Relaxed structures: LiIn

In LiIn, every In atom was replaced by Ag, Au or Hg. Each began in the structure of LiIn, and the atoms and the lattice relaxed within its symmetry.

LiIn (Pm-3m), relaxed in PBE+D3(BJ) (Quantum ESPRESSO):
{"group": "Pm-3m", "cell": {"a": 3.32}, "sites": [["In", "1b", 0.5, 0.5, 0.5], ["Li", "1a", 0, 0, 0]]}

LiIn (Pm-3m), relaxed in PW91 (SIESTA):
{"group": "Pm-3m", "cell": {"a": 3.414}, "sites": [["In", "1b", 0.5, 0.5, 0.5], ["Li", "1a", 0, 0, 0]]}

LiAu (Pm-3m), unstable to distortion according to a learned potential, relaxed in PW91 (SIESTA):
{"group": "Pm-3m", "cell": {"a": 3.124}, "sites": [["Au", "1b", 0.5, 0.5, 0.5], ["Li", "1a", 0, 0, 0]]}

LiHg (Pm-3m), relaxed in PW91 (SIESTA):
{"group": "Pm-3m", "cell": {"a": 3.267}, "sites": [["Hg", "1b", 0.5, 0.5, 0.5], ["Li", "1a", 0, 0, 0]]}

LiAg (Pm-3m), held on the lattice of LiIn, relaxed in PBEsol (GPAW):
{"group": "Pm-3m", "cell": {"a": 3.34}, "sites": [["Ag", "1b", 0.5, 0.5, 0.5], ["Li", "1a", 0, 0, 0]]}

LiAg (Pm-3m), held on the lattice of LiIn, relaxed in PW91 (SIESTA):
{"group": "Pm-3m", "cell": {"a": 3.414}, "sites": [["Ag", "1b", 0.5, 0.5, 0.5], ["Li", "1a", 0, 0, 0]]}
